Relaxed structures: NaF

In NaF, a fraction x of the F atoms was replaced by Cl. Every composition used one cell of 8 atoms with 4 of these sites, and the atoms and the lattice relaxed.

Na4ClF3 (Pm-3m), unstable to distortion according to a learned potential, relaxed in PBE (GPAW):
{"group": "Pm-3m", "cell": {"a": 5.048}, "sites": [["Cl", "1b", 0.5, 0.5, 0.5], ["F", "3d", 0, 0, 0.5], ["Na", "1a", 0, 0, 0], ["Na", "3c", 0, 0.5, 0.5]]}

Na4Cl3F (Pm-3m), unstable to distortion according to a learned potential, relaxed in PBE (GPAW):
{"group": "Pm-3m", "cell": {"a": 5.518}, "sites": [["Cl", "3c", 0, 0.5, 0.5], ["F", "1a", 0, 0, 0], ["Na", "1b", 0.5, 0.5, 0.5], ["Na", "3d", 0, 0, 0.5]]}
